Relaxed structures: Na3In

In Na3In at 6 GPa, every Na atom was replaced by Li, Rb or Ag. Each began in the structure of Na3In, and the atoms and the lattice relaxed at 6 GPa within its symmetry.

Li3In (I4/mmm), at 6 GPa, relaxed in PBEsol (VASP):
{"group": "I4/mmm", "cell": {"a": 4.397, "c": 6.217}, "sites": [["In", "2a", 0, 0, 0], ["Li", "2b", 0, 0, 0.5], ["Li", "4d", 0, 0.5, 0.25]]}

Rb3In (Fm-3m), at 6 GPa, relaxed in PBEsol (VASP):
{"group": "Fm-3m", "cell": {"a": 8.156}, "sites": [["In", "4a", 0, 0, 0], ["Rb", "4b", 0, 0, 0.5], ["Rb", "8c", 0.25, 0.25, 0.25]]}

Ag3In (I4/mmm), at 6 GPa, relaxed in PBEsol (VASP):
{"group": "I4/mmm", "cell": {"a": 4.07, "c": 8.137}, "sites": [["Ag", "2b", 0, 0, 0.5], ["Ag", "4d", 0, 0.5, 0.25], ["In", "2a", 0, 0, 0]]}
